Crystal record: CsNa2TaSe3S (Cm)

This crystal was modelled from CsNa2TaS4 (I-42m) by replacing 75% of the S by Se in an ordered pattern.

Structure relaxed by PBEsol in the program VASP. Relaxed separately: the hybrid HSE06 (VASP), the machine-learned potential MACE-MPA-0 and r2SCAN (GPAW).

Computing times, on virtual CPUs of a shared Intel Xeon server
Method | k-points | One run
PBEsol (VASP) | 5×5×5 | not given
r2SCAN (GPAW) | 5×5×5 | 2.9 min on 8 CPUs
B1WC (VASP) | 3×3×3 | not given
HSE06 (VASP) | 3×3×3 | not given
MACE-MPA-0 | n/a | under 1 s on 1 CPU
One run is the wall time to compute the 8-atom cell from scratch, at fixed geometry with those k-points, plus any analysis of its bands, orbitals and charges, which differs between methods. Semilocal runs correct the energies, forces and stresses of HSE06 (VASP) for a coarse k-mesh, and a single run's time leaves them out.

The formation energy's elemental references include the S8 molecule. The HSE06 k-mesh is coarse, which can put its gap about 0.05 eV off.

Property | PBEsol | HSE06 | MACE-MPA-0 | r2SCAN
Band gap (eV) | 2.03 | 2.97 | n/a | 2.43
Formation energy (eV/atom) | −1.040 | −1.209 | −1.116 | −1.299
Volume per atom (Å³) | 31.10 | 32.72 | 33.64 | 32.21
Mean static permittivity | 8.2 | n/a | n/a | n/a
Bulk modulus (GPa) | 16 | n/a | 18 | n/a
Harmonic-mean electron mass (m_e) | 0.967 | n/a | n/a | n/a

In PBEsol the gap is direct; the valence edge is mainly Se p; the conduction edge is mainly Ta d.

At 0 K, PBEsol finds no imaginary vibration at the zone centre.

data_CsNa2TaSe3S
_symmetry_space_group_name_H-M 'Cm'
_symmetry_Int_Tables_number 8
_cell_length_a 8.967
_cell_length_b 10.793
_cell_length_c 6.67
_cell_angle_alpha 90
_cell_angle_beta 129.56
_cell_angle_gamma 90
loop_
_atom_site_label
_atom_site_fract_x
_atom_site_fract_y
_atom_site_fract_z
Na1 0.4751 0.2441 0.5017
Se1 0.3517 0.1851 0.984
Se2 0.8382 0 0.3761
S1 0.4906 0 0.6401
Cs1 0.0132 0 0.0218
Ta1 0.5045 0 0.9906

Cs has 2 S at 3.58 to 3.64 and 6 Se at 3.52 to 3.77 Å; Na has 1 S at 2.77 and 3 Se at 2.91 to 2.95 Å; Ta has 1 S at 2.26 and 3 Se at 2.40 to 2.41 Å.